Relaxed structures from a DFT study of C on N's site in AlN (P63mc)

They can include metastable forms and reference structures, such as a clean host or a free molecule. Learned potentials proposed many of the starting structures, and made any amorphous part.

A periodic cell (Al78CN77, charge +3), relaxed in r2SCAN:
156
Lattice="10.8748 2.6908 4.9791 6.2141 5.3816 -9.9581 -1.5535 8.0724 9.9581" pbc="T T T"
Al 7.941 6.173 -7.419
N 7.739 6.28 -5.588
N 10.867 6.283 -5.551
N 4.623 6.261 -5.517
Al 6.184 7.157 -4.963
Al 9.319 7.185 -4.96
Al 4.647 4.455 -4.936
Al 7.757 4.468 -4.932
Al 12.42 7.178 -4.943
N 4.663 4.489 -3.056
N 6.202 7.181 -3.082
N 9.299 7.171 -3.072
N 7.741 9.854 -3.089
N 10.824 9.863 -3.076
N 7.772 4.486 -3.028
N 15.469 7.067 -2.976
N 12.401 7.165 -3.046
N 13.848 9.861 -2.98
Al 3.114 3.593 -2.492
Al 6.201 3.578 -2.48
Al 4.651 6.285 -2.474
Al 7.747 6.293 -2.476
Al 10.845 6.279 -2.472
Al 6.199 8.969 -2.47
Al 9.284 8.97 -2.48
Al 13.912 6.203 -2.436
Al 15.264 8.816 -2.357
Al 12.319 8.954 -2.432
N 1.672 0.874 -0.676
N 3.108 3.592 -0.588
N 6.2 3.581 -0.584
N 4.66 6.288 -0.577
N 7.749 6.304 -0.587
N 10.864 6.298 -0.565
N 13.961 6.264 -0.556
N 6.2 8.985 -0.577
N 9.303 8.979 -0.585
N 12.398 8.974 -0.552
N 4.641 11.705 -0.571
N 7.763 11.657 -0.589
N 10.867 11.656 -0.576
N 13.971 11.663 -0.556
Al 3.168 1.802 -0.021
Al 1.588 4.541 -0.027
Al 4.658 4.496 0.006
Al 7.689 4.535 -0.033
Al 10.96 4.529 -0.028
Al 3.116 7.202 0.004
Al 6.198 7.197 0.02
Al 9.296 7.2 0
Al 12.432 7.193 0.015
Al 4.658 9.878 0.021
Al 7.756 9.871 0.012
Al 10.847 9.873 0.029
Al 13.943 9.877 0.046
Al 6.226 12.56 -0.022
Al 9.319 12.553 0.005
Al 12.406 12.551 0.029
Al 9.327 3.59 1.843
N 3.107 1.796 1.887
N 1.556 4.473 1.876
N 4.666 4.478 1.909
N 7.752 4.502 1.89
N 3.114 7.171 1.902
N 6.216 7.175 1.919
N 9.295 7.199 1.895
N 12.452 7.207 1.896
N 4.66 9.867 1.917
N 7.749 9.877 1.911
N 10.858 9.879 1.925
N 13.977 9.885 1.927
N 6.172 12.56 1.885
N 9.301 12.566 1.911
N 12.415 12.572 1.929
N 15.532 12.562 1.91
N 10.92 4.513 1.963
Al 10.877 6.38 2.413
Al 3.118 3.591 2.491
Al 6.219 3.589 2.51
Al 1.569 6.292 2.485
Al 4.663 6.277 2.498
Al 7.764 6.285 2.502
Al 3.108 8.959 2.495
Al 6.21 8.966 2.508
Al 9.303 8.993 2.504
Al 12.426 8.998 2.501
Al 7.769 11.648 2.506
Al 10.86 11.671 2.512
Al 13.973 11.674 2.511
Al 9.349 14.348 2.505
Al 12.428 14.36 2.517
Al 4.64 11.629 2.55
N -0.007 3.547 4.343
N 10.907 6.405 4.301
N 3.108 3.577 4.381
N 6.249 3.588 4.413
N 7.787 6.245 4.405
N 1.56 6.255 4.377
N 4.669 6.268 4.396
N 3.118 8.955 4.389
N 6.223 8.962 4.409
N 9.306 8.986 4.408
N 12.437 9.01 4.398
N 4.66 11.654 4.433
N 7.751 11.674 4.407
N 10.859 11.682 4.413
N 13.981 11.691 4.407
N 12.443 14.394 4.42
Al 11.106 4.627 4.508
Al 1.562 4.471 4.982
Al 4.652 4.484 4.989
Al 3.113 7.163 4.982
Al 6.21 7.172 4.991
Al 9.319 7.191 4.951
Al 4.664 9.847 4.997
Al 1.583 9.852 4.98
Al 7.756 9.879 5.004
Al 10.871 9.88 4.98
Al 9.306 12.56 5.013
Al 12.42 12.559 4.995
N 9.607 3.76 5.112
Al 7.69 4.529 5.12
Al 13.981 15.169 5.124
C 10.288 4.165 6.271
N -0.002 7.148 6.86
N 9.294 7.132 6.854
N 3.099 7.171 6.881
N 6.204 7.17 6.887
N 10.867 9.84 6.883
N 1.589 9.875 6.865
N 4.664 9.864 6.888
N 7.759 9.874 6.924
N 9.302 12.545 6.933
N 12.406 12.52 6.891
Al 0.088 8.925 7.39
Al 1.557 6.261 7.467
Al 4.644 6.273 7.481
Al 7.721 6.274 7.522
Al 10.868 6.452 7.486
Al 3.125 8.96 7.473
Al 6.196 8.957 7.475
Al 9.312 8.965 7.457
Al 10.867 11.629 7.474
Al 7.76 11.658 7.532
N 9.336 8.931 9.349
N 3.138 8.963 9.374
N 6.208 8.954 9.371
N 10.893 11.638 9.383
N 7.779 11.662 9.55
Al 7.774 9.769 9.921
Al 10.885 9.832 9.946
Al 9.311 7.154 9.98
Al 4.672 9.863 9.97
N 7.774 9.842 11.845
N 4.67 9.876 11.875
Al 9.325 8.969 12.461

A periodic cell (Al78CN77, atomic moments summing to 0.6 μB), relaxed in r2SCAN:
156
Lattice="10.8748 2.6908 4.9791 6.2141 5.3816 -9.9581 -1.5535 8.0724 9.9581" pbc="T T T"
Al 7.835 6.242 -7.45
N 4.649 6.271 -5.561
N 10.881 6.276 -5.557
N 7.787 6.268 -5.543
Al 4.66 4.479 -4.97
Al 6.217 7.174 -5.002
Al 9.33 7.178 -4.966
Al 12.43 7.174 -4.968
N 4.659 4.485 -3.07
N 7.765 4.485 -3.066
N 15.511 7.136 -3.072
N 6.212 7.178 -3.088
N 9.321 7.177 -3.067
N 12.421 7.172 -3.067
N 7.764 9.868 -3.073
N 10.86 9.869 -3.073
N 13.938 9.862 -3.073
Al 3.108 3.589 -2.478
Al 6.212 3.588 -2.48
Al 4.663 6.282 -2.488
Al 7.762 6.282 -2.489
Al 10.87 6.277 -2.476
Al 13.966 6.26 -2.476
Al 15.472 8.928 -2.495
Al 6.211 8.968 -2.488
Al 9.314 8.97 -2.481
Al 12.403 8.967 -2.479
N 1.553 0.898 -0.567
N 3.108 3.589 -0.578
N 6.213 3.588 -0.58
N 4.66 6.282 -0.586
N 7.765 6.28 -0.585
N 10.873 6.277 -0.575
N 13.977 6.274 -0.577
N 6.213 8.971 -0.586
N 9.319 8.97 -0.582
N 12.421 8.969 -0.58
N 4.662 11.661 -0.578
N 7.77 11.66 -0.583
N 10.874 11.66 -0.583
N 13.98 11.661 -0.584
Al 3.117 1.797 0.02
Al 1.562 4.497 0.011
Al 4.662 4.489 0.009
Al 7.765 4.488 0.008
Al 10.873 4.485 0.016
Al 3.109 7.182 0.007
Al 6.213 7.178 0.006
Al 9.318 7.176 0.007
Al 12.427 7.176 0.01
Al 4.662 9.866 0.011
Al 7.767 9.865 0.007
Al 10.871 9.867 0.009
Al 13.976 9.869 0.005
Al 6.218 12.549 0.02
Al 9.323 12.556 0.009
Al 12.427 12.557 0.006
N 3.152 1.791 1.912
N 1.575 4.529 1.904
N 4.663 4.488 1.908
N 7.767 4.487 1.909
N 10.875 4.485 1.922
N 3.116 7.189 1.907
N 6.216 7.177 1.906
N 9.321 7.174 1.908
N 12.43 7.178 1.911
N 4.664 9.868 1.91
N 7.774 9.855 1.906
N 10.875 9.865 1.907
N 13.982 9.869 1.905
N 6.242 12.524 1.912
N 9.33 12.553 1.909
N 12.43 12.556 1.906
N 15.533 12.56 1.906
C 0.009 1.789 1.993
Al 3.106 3.588 2.495
Al 6.213 3.587 2.496
Al 9.315 3.585 2.493
Al 1.563 6.304 2.499
Al 4.662 6.282 2.497
Al 7.766 6.28 2.499
Al 10.875 6.286 2.493
Al 3.11 8.977 2.499
Al 6.216 8.97 2.498
Al 9.325 8.967 2.497
Al 12.43 8.974 2.496
Al 7.784 11.642 2.502
Al 4.664 11.665 2.498
Al 10.879 11.658 2.499
Al 13.982 11.662 2.497
Al 9.346 14.347 2.502
Al 12.433 14.348 2.498
N -0.001 3.602 4.395
N 3.105 3.588 4.396
N 6.209 3.585 4.395
N 9.309 3.583 4.4
N 1.555 6.287 4.399
N 4.66 6.28 4.397
N 7.766 6.279 4.399
N 10.874 6.293 4.399
N 3.107 8.973 4.399
N 6.215 8.97 4.398
N 9.321 8.973 4.395
N 12.43 8.977 4.394
N 4.662 11.661 4.4
N 7.773 11.656 4.401
N 10.875 11.659 4.398
N 13.982 11.665 4.396
N 12.427 14.348 4.396
Al 10.861 4.494 4.938
Al 1.557 4.49 4.985
Al 4.656 4.485 4.985
Al 7.753 4.486 4.992
Al 3.109 7.18 4.989
Al 6.212 7.177 4.989
Al 9.312 7.185 4.993
Al 1.552 9.864 4.993
Al 4.662 9.868 4.989
Al 7.768 9.867 4.991
Al 10.874 9.868 4.988
Al 6.218 12.55 4.993
Al 9.323 12.556 4.991
Al 12.426 12.555 4.989
Al 13.979 15.236 4.993
N 0.001 7.177 6.892
N 3.105 7.178 6.887
N 6.211 7.177 6.888
N 9.302 7.214 6.886
N 1.553 9.866 6.894
N 4.659 9.868 6.888
N 7.76 9.878 6.89
N 10.872 9.872 6.889
N 12.42 12.546 6.889
N 9.317 12.558 6.892
Al 1.555 6.279 7.477
Al 4.658 6.28 7.475
Al 7.769 6.277 7.473
Al 10.88 6.356 7.461
Al 0.003 8.968 7.48
Al 3.108 8.969 7.479
Al 6.212 8.97 7.476
Al 9.312 8.99 7.481
Al 7.763 11.665 7.483
Al 10.869 11.66 7.482
N 3.109 8.968 9.376
N 6.216 8.969 9.376
N 9.32 8.975 9.38
N 7.766 11.662 9.384
N 10.872 11.661 9.384
Al 9.316 7.179 9.964
Al 4.663 9.866 9.967
Al 7.766 9.868 9.97
Al 10.875 9.868 9.971
N 4.675 9.867 11.864
N 7.771 9.866 11.87
Al 9.323 8.969 12.459

A periodic cell (Al78CN77, charge +2, atomic moments summing to 0.6 μB), relaxed in r2SCAN:
156
Lattice="10.8748 2.6908 4.9791 6.2141 5.3816 -9.9581 -1.5535 8.0724 9.9581" pbc="T T T"
Al 7.787 6.215 -7.488
N 7.729 6.281 -5.601
N 4.616 6.259 -5.495
N 10.879 6.293 -5.539
Al 6.181 7.157 -4.96
Al 9.308 7.179 -4.975
Al 4.645 4.459 -4.934
Al 7.76 4.483 -4.939
Al 12.439 7.192 -4.931
N 6.201 7.182 -3.071
N 9.299 7.173 -3.076
N 7.742 9.855 -3.089
N 10.831 9.863 -3.064
N 4.66 4.488 -3.047
N 7.772 4.489 -3.024
N 12.407 7.17 -3.033
N 15.484 7.07 -2.936
N 13.86 9.874 -2.939
Al 3.111 3.592 -2.481
Al 6.201 3.581 -2.475
Al 4.649 6.285 -2.469
Al 7.748 6.296 -2.474
Al 10.848 6.286 -2.472
Al 6.201 8.971 -2.465
Al 9.287 8.97 -2.481
Al 13.925 6.216 -2.423
Al 15.323 8.85 -2.361
Al 12.337 8.961 -2.42
N 1.664 0.876 -0.661
N 3.108 3.593 -0.577
N 6.2 3.582 -0.577
N 4.66 6.287 -0.568
N 7.75 6.306 -0.582
N 10.863 6.301 -0.565
N 6.202 8.985 -0.569
N 9.304 8.98 -0.58
N 4.651 11.698 -0.561
N 7.768 11.657 -0.584
N 10.868 11.66 -0.564
N 13.957 6.261 -0.54
N 12.394 8.974 -0.535
N 13.969 11.672 -0.538
Al 3.16 1.801 -0.002
Al 1.583 4.537 -0.008
Al 4.657 4.494 0.018
Al 7.688 4.538 -0.027
Al 10.959 4.531 -0.028
Al 3.114 7.201 0.016
Al 6.198 7.197 0.029
Al 9.299 7.2 0.01
Al 12.428 7.193 0.027
Al 4.66 9.883 0.032
Al 7.758 9.872 0.022
Al 10.847 9.875 0.038
Al 13.945 9.877 0.05
Al 6.228 12.555 -0.004
Al 9.318 12.555 0.019
Al 12.408 12.556 0.044
Al 9.328 3.595 1.841
N 3.077 1.784 1.901
N 1.533 4.456 1.89
N 4.664 4.473 1.923
N 7.752 4.505 1.894
N 10.918 4.514 1.945
N 3.107 7.162 1.914
N 6.216 7.173 1.929
N 9.299 7.197 1.905
N 12.445 7.203 1.91
N 4.661 9.857 1.929
N 7.754 9.876 1.921
N 10.859 9.885 1.936
N 13.973 9.887 1.938
N 6.186 12.535 1.898
N 9.305 12.568 1.922
N 12.418 12.583 1.946
N 15.535 12.566 1.917
Al 10.876 6.363 2.438
Al 3.103 3.582 2.496
Al 6.224 3.594 2.534
Al 1.554 6.269 2.493
Al 4.66 6.274 2.509
Al 7.767 6.285 2.52
Al 3.106 8.955 2.506
Al 6.214 8.966 2.519
Al 9.306 8.993 2.515
Al 12.424 8.997 2.511
Al 7.765 11.659 2.517
Al 10.862 11.68 2.524
Al 13.976 11.678 2.518
Al 9.321 14.353 2.516
Al 12.431 14.373 2.542
Al 4.65 11.625 2.563
N -0.011 3.542 4.336
N 10.905 6.394 4.319
N 3.118 3.581 4.389
N 6.29 3.607 4.438
N 1.558 6.254 4.388
N 4.672 6.269 4.407
N 7.79 6.258 4.418
N 3.118 8.954 4.401
N 6.226 8.964 4.421
N 9.311 8.993 4.417
N 12.436 9.008 4.407
N 4.664 11.65 4.449
N 7.76 11.677 4.42
N 10.871 11.694 4.425
N 13.984 11.69 4.417
N 12.478 14.423 4.445
Al 11.098 4.62 4.626
Al 1.552 4.461 4.971
Al 4.673 4.482 5
Al 3.112 7.159 4.991
Al 6.217 7.17 5.003
Al 9.319 7.198 4.972
Al 4.665 9.848 5.008
Al 1.58 9.851 4.992
Al 7.76 9.883 5.016
Al 10.876 9.888 4.991
Al 9.313 12.569 5.019
Al 12.436 12.583 5.007
N 9.621 3.765 5.241
Al 7.776 4.538 5.16
Al 14.031 15.239 5.163
C 10.496 4.271 6.496
N -0.002 7.155 6.871
N 3.099 7.171 6.891
N 6.2 7.175 6.9
N 9.282 7.158 6.869
N 10.869 9.848 6.891
N 1.583 9.872 6.878
N 4.662 9.864 6.9
N 7.76 9.878 6.936
N 12.412 12.528 6.902
N 9.306 12.55 6.941
Al 10.83 6.317 7.43
Al 0.071 8.934 7.413
Al 1.555 6.262 7.472
Al 4.646 6.274 7.491
Al 7.725 6.285 7.536
Al 3.121 8.961 7.485
Al 6.197 8.961 7.486
Al 9.319 8.96 7.468
Al 10.873 11.634 7.48
Al 7.761 11.663 7.534
N 9.337 8.937 9.362
N 3.135 8.967 9.387
N 6.205 8.958 9.383
N 10.893 11.64 9.386
N 7.775 11.665 9.554
Al 7.775 9.771 9.93
Al 9.323 7.152 9.978
Al 10.885 9.835 9.956
Al 4.669 9.866 9.988
N 7.775 9.847 11.852
N 4.663 9.879 11.894
Al 9.325 8.972 12.475

A periodic cell (Al78CN77, charge +5), relaxed in r2SCAN:
156
Lattice="10.8748 2.6908 4.9791 6.2141 5.3816 -9.9581 -1.5535 8.0724 9.9581" pbc="T T T"
Al 7.844 6.086 -7.314
N 4.676 6.29 -5.575
N 10.85 6.297 -5.575
N 7.768 6.274 -5.519
Al 4.685 4.462 -4.953
Al 12.432 7.188 -4.958
Al 6.212 7.172 -4.926
Al 9.334 7.185 -4.91
N 4.688 4.505 -3.081
N 6.22 7.183 -3.066
N 12.424 7.176 -3.058
N 15.528 7.151 -3.087
N 7.769 9.862 -3.063
N 10.863 9.879 -3.057
N 13.963 9.875 -3.09
N 7.776 4.489 -3.045
N 9.327 7.183 -3.045
Al 3.146 3.606 -2.547
Al 6.227 3.586 -2.477
Al 13.949 6.227 -2.481
Al 4.672 6.292 -2.469
Al 7.768 6.283 -2.46
Al 6.214 8.971 -2.459
Al 9.318 8.977 -2.453
Al 12.371 8.97 -2.47
Al 10.868 6.28 -2.443
Al 15.19 8.771 -2.365
N 1.581 0.876 -0.646
N 3.143 3.597 -0.636
N 6.225 3.586 -0.585
N 4.67 6.29 -0.581
N 7.769 6.285 -0.578
N 13.996 6.285 -0.583
N 6.219 8.978 -0.576
N 9.328 8.98 -0.573
N 12.444 8.976 -0.582
N 4.657 11.666 -0.586
N 7.769 11.664 -0.577
N 10.879 11.662 -0.573
N 13.988 11.662 -0.584
N 10.883 6.274 -0.536
Al 3.129 1.798 -0.235
Al 4.697 4.506 -0.029
Al 7.77 4.497 -0.007
Al 10.874 4.482 0.038
Al 3.126 7.184 -0.011
Al 6.225 7.19 0.009
Al 9.309 7.191 0
Al 12.441 7.187 0.001
Al 4.666 9.865 -0.001
Al 7.771 9.866 0.012
Al 10.876 9.871 0.015
Al 13.964 9.894 0.041
Al 6.212 12.538 -0.025
Al 9.325 12.544 -0.002
Al 12.424 12.561 0.012
C 1.619 2.56 1.836
N 1.579 3.931 1.803
N 2.88 1.964 1.857
N 4.729 4.538 1.878
N 7.772 4.5 1.892
N 3.138 7.183 1.896
N 6.231 7.199 1.904
N 9.307 7.201 1.892
N 12.453 7.197 1.91
N 4.673 9.874 1.899
N 7.773 9.876 1.907
N 10.88 9.87 1.917
N 13.992 9.874 1.92
N 6.197 12.546 1.882
N 9.301 12.569 1.904
N 12.421 12.556 1.911
N 15.535 12.551 1.924
N 10.881 4.477 2.02
Al 9.261 3.542 2.426
Al 10.863 6.352 2.394
Al 6.257 3.607 2.498
Al 4.711 6.325 2.504
Al 7.77 6.295 2.483
Al 3.141 9.005 2.492
Al 6.229 8.98 2.496
Al 9.319 8.984 2.494
Al 12.437 8.996 2.49
Al 4.654 11.634 2.505
Al 7.777 11.632 2.504
Al 10.881 11.651 2.5
Al 13.978 11.668 2.514
Al 9.476 14.272 2.547
Al 12.441 14.337 2.498
Al 3.334 3.714 2.618
Al 1.571 6.623 2.591
Al 10.873 4.477 4.318
N 10.864 6.299 4.328
N 0.002 3.586 4.419
N 3.127 3.6 4.423
N 6.212 3.592 4.395
N 9.3 3.571 4.369
N 1.562 6.255 4.376
N 4.67 6.28 4.393
N 7.769 6.277 4.387
N 3.114 8.959 4.387
N 6.22 8.974 4.393
N 9.321 8.974 4.4
N 12.432 8.959 4.429
N 4.671 11.663 4.392
N 7.76 11.672 4.394
N 10.862 11.666 4.4
N 13.977 11.665 4.407
N 12.413 14.351 4.399
Al 12.444 7.15 4.761
Al 9.306 7.181 4.938
Al 1.572 4.488 5.037
Al 4.696 4.514 5.031
Al 7.765 4.496 4.961
Al 3.142 7.18 5.007
Al 6.223 7.188 4.984
Al 1.575 9.864 4.974
Al 4.674 9.86 4.985
Al 7.764 9.87 4.984
Al 10.864 9.872 4.968
Al 6.216 12.518 5.044
Al 9.31 12.549 5.001
Al 12.422 12.552 4.983
Al 13.978 15.233 4.961
N 0.01 7.139 6.868
N 3.107 7.169 6.889
N 6.214 7.178 6.882
N 9.31 7.164 6.853
N 1.586 9.869 6.883
N 4.67 9.872 6.88
N 7.765 9.878 6.886
N 10.861 9.863 6.885
N 12.421 12.527 6.894
N 9.312 12.572 6.896
Al 0.064 8.917 7.377
Al 1.565 6.266 7.491
Al 4.664 6.288 7.493
Al 7.734 6.284 7.487
Al 3.145 8.959 7.454
Al 6.214 8.972 7.473
Al 9.287 8.993 7.475
Al 7.768 11.666 7.502
Al 10.841 11.693 7.493
Al 10.772 6.474 7.614
N 9.325 8.948 9.361
N 3.124 8.964 9.381
N 6.217 8.966 9.371
N 7.782 11.658 9.407
N 10.876 11.652 9.405
Al 4.682 9.874 9.95
Al 9.287 7.184 10.014
Al 10.854 9.847 9.97
Al 7.765 9.853 9.953
N 7.768 9.841 11.85
N 4.655 9.886 11.86
Al 9.321 8.957 12.457

A periodic cell (Al78CN77, charge +4, atomic moments summing to 0.6 μB), relaxed in r2SCAN:
156
Lattice="10.8748 2.6908 4.9791 6.2141 5.3816 -9.9581 -1.5535 8.0724 9.9581" pbc="T T T"
Al 7.868 6.133 -7.323
N 4.672 6.281 -5.57
N 10.853 6.289 -5.574
N 7.765 6.272 -5.522
Al 4.678 4.451 -4.951
Al 12.436 7.183 -4.962
Al 6.211 7.168 -4.926
Al 9.331 7.18 -4.917
N 4.682 4.494 -3.08
N 7.773 4.481 -3.053
N 15.526 7.143 -3.083
N 6.217 7.172 -3.062
N 9.324 7.172 -3.05
N 12.425 7.169 -3.065
N 7.766 9.856 -3.06
N 10.86 9.871 -3.064
N 13.959 9.868 -3.083
Al 3.132 3.594 -2.538
Al 6.223 3.581 -2.474
Al 13.947 6.215 -2.485
Al 4.667 6.28 -2.467
Al 7.767 6.272 -2.458
Al 10.869 6.267 -2.456
Al 6.211 8.964 -2.46
Al 9.315 8.968 -2.458
Al 12.368 8.963 -2.474
Al 15.19 8.765 -2.361
N 1.591 0.856 -0.662
N 3.134 3.594 -0.641
N 6.225 3.584 -0.578
N 4.667 6.279 -0.578
N 7.769 6.274 -0.574
N 10.882 6.271 -0.561
N 13.993 6.277 -0.591
N 6.217 8.966 -0.575
N 9.326 8.97 -0.575
N 12.44 8.971 -0.587
N 4.661 11.657 -0.581
N 7.77 11.653 -0.578
N 10.876 11.659 -0.576
N 13.985 11.657 -0.581
Al 3.116 1.801 -0.161
Al 4.683 4.49 -0.021
Al 7.777 4.485 0.006
Al 10.878 4.474 0.011
Al 3.12 7.175 -0.011
Al 6.222 7.176 0.011
Al 9.315 7.178 0.001
Al 12.435 7.177 -0.002
Al 4.664 9.857 0.002
Al 7.769 9.857 0.01
Al 10.873 9.866 0.011
Al 13.961 9.887 0.04
Al 6.217 12.537 -0.026
Al 9.321 12.548 -0.007
Al 12.422 12.559 0.012
C 1.472 2.614 1.662
N 2.834 1.964 1.802
N 1.569 4.105 1.792
N 4.704 4.504 1.892
N 7.785 4.485 1.913
N 10.889 4.479 1.937
N 3.121 7.152 1.896
N 6.224 7.182 1.907
N 9.311 7.188 1.892
N 12.445 7.188 1.897
N 4.664 9.862 1.902
N 7.765 9.87 1.907
N 10.875 9.868 1.911
N 13.989 9.868 1.918
N 15.533 12.549 1.924
N 6.19 12.566 1.888
N 9.296 12.569 1.902
N 12.421 12.558 1.912
Al 10.868 6.312 2.407
Al 6.251 3.6 2.5
Al 9.319 3.575 2.469
Al 4.697 6.297 2.502
Al 7.773 6.285 2.488
Al 1.564 6.464 2.547
Al 3.124 8.972 2.49
Al 6.22 8.967 2.496
Al 9.318 8.973 2.49
Al 12.431 8.981 2.487
Al 4.653 11.629 2.506
Al 7.768 11.633 2.5
Al 10.878 11.65 2.496
Al 13.977 11.662 2.511
Al 9.459 14.277 2.543
Al 12.443 14.344 2.497
Al 3.264 3.67 2.594
N 10.864 6.315 4.32
N -0.002 3.578 4.43
N 3.122 3.587 4.419
N 6.223 3.587 4.399
N 9.357 3.6 4.425
N 1.559 6.242 4.373
N 4.666 6.272 4.394
N 7.769 6.276 4.393
N 3.112 8.952 4.384
N 6.216 8.967 4.393
N 9.318 8.971 4.395
N 12.431 8.966 4.409
N 4.667 11.654 4.392
N 7.757 11.666 4.391
N 10.863 11.663 4.395
N 13.979 11.658 4.404
N 12.423 14.356 4.398
Al 10.947 4.515 4.608
Al 12.444 7.162 4.817
Al 9.31 7.181 4.944
Al 1.57 4.479 5.034
Al 4.689 4.501 5.016
Al 7.776 4.496 4.968
Al 3.127 7.171 4.997
Al 6.218 7.18 4.985
Al 1.567 9.854 4.97
Al 4.666 9.851 4.986
Al 7.761 9.863 4.981
Al 10.867 9.865 4.964
Al 6.211 12.517 5.034
Al 9.311 12.542 4.997
Al 12.426 12.549 4.977
Al 13.99 15.237 4.967
N 0.008 7.141 6.863
N 9.319 7.143 6.863
N 3.104 7.166 6.886
N 6.213 7.172 6.886
N 10.869 9.834 6.877
N 1.575 9.863 6.869
N 4.665 9.865 6.884
N 7.766 9.864 6.881
N 12.422 12.52 6.881
N 9.317 12.554 6.888
Al 0.036 8.931 7.387
Al 1.559 6.266 7.486
Al 4.659 6.283 7.487
Al 7.739 6.279 7.489
Al 3.126 8.96 7.459
Al 6.212 8.967 7.476
Al 9.292 8.975 7.473
Al 7.766 11.654 7.492
Al 10.856 11.659 7.478
Al 10.804 6.441 7.611
N 9.32 8.947 9.364
N 3.115 8.966 9.38
N 6.218 8.965 9.378
N 10.879 11.641 9.379
N 7.778 11.652 9.389
Al 4.673 9.868 9.95
Al 9.29 7.181 10.01
Al 10.862 9.844 9.961
Al 7.767 9.859 9.964
N 4.65 9.879 11.861
N 7.772 9.86 11.869
Al 9.325 8.959 12.458

A periodic cell (Al32CN31, charge +3), relaxed in r2SCAN:
64
Lattice="7.7677 2.6908 -4.9791 -1.5535 8.0724 -4.9791 7.7677 2.6908 4.9791" pbc="T T T"
N 4.687 9.917 -8.054
N 7.777 9.856 -8.032
Al 3.132 8.997 -7.467
Al 6.214 8.997 -7.431
N 7.697 6.306 -5.63
N 3.133 8.956 -5.586
N 6.208 8.992 -5.553
N 4.635 6.276 -5.549
N 9.304 8.92 -5.499
N 10.89 11.647 -5.532
Al 7.743 4.512 -5.271
Al 9.277 7.098 -5.123
Al 4.632 4.501 -4.976
Al 6.163 7.205 -4.996
Al 4.663 9.868 -4.96
Al 7.75 9.861 -4.973
Al 10.86 9.854 -4.967
Al 12.424 12.572 -4.969
Al -0.033 7.176 -4.935
Al 3.116 7.182 -4.94
N 11.079 4.384 -3.088
N 1.537 4.48 -3.062
N 4.631 4.5 -3.074
C 8.493 5.053 -3.111
N 9.143 6.267 -3.132
N 3.081 7.147 -3.053
N 12.378 7.183 -3.066
N 6.085 7.276 -3.095
N 4.676 9.905 -3.073
N 7.75 9.901 -3.066
N 10.874 9.876 -3.074
N 13.917 9.905 -3.043
Al 9.579 3.517 -2.462
Al 3.08 3.579 -2.482
Al 10.983 6.104 -2.46
Al 1.551 6.254 -2.459
Al 4.6 6.282 -2.468
Al 6.184 9.044 -2.463
Al 12.401 8.966 -2.451
Al 6.026 3.532 -2.409
Al 3.218 8.914 -2.45
Al 9.312 9.314 -2.364
Al 7.45 6.473 -2.295
N 1.56 0.905 -0.567
N 3.103 3.568 -0.574
N 6.212 3.618 -0.581
N 9.326 3.597 -0.587
N 4.643 6.282 -0.578
N 10.852 6.273 -0.594
N 13.955 6.29 -0.574
N 6.203 8.988 -0.574
N 9.304 8.969 -0.578
N 7.704 6.321 -0.501
Al 3.161 1.769 0.019
Al 4.631 4.509 0.024
Al 7.767 4.491 0.02
Al 10.891 4.481 0.019
Al 9.317 7.177 0.023
Al 6.132 7.221 0.076
N 7.744 4.504 1.929
N 10.881 4.486 1.913
Al 7.711 6.321 2.43
Al 6.178 3.599 2.477
Al 9.314 3.638 2.481
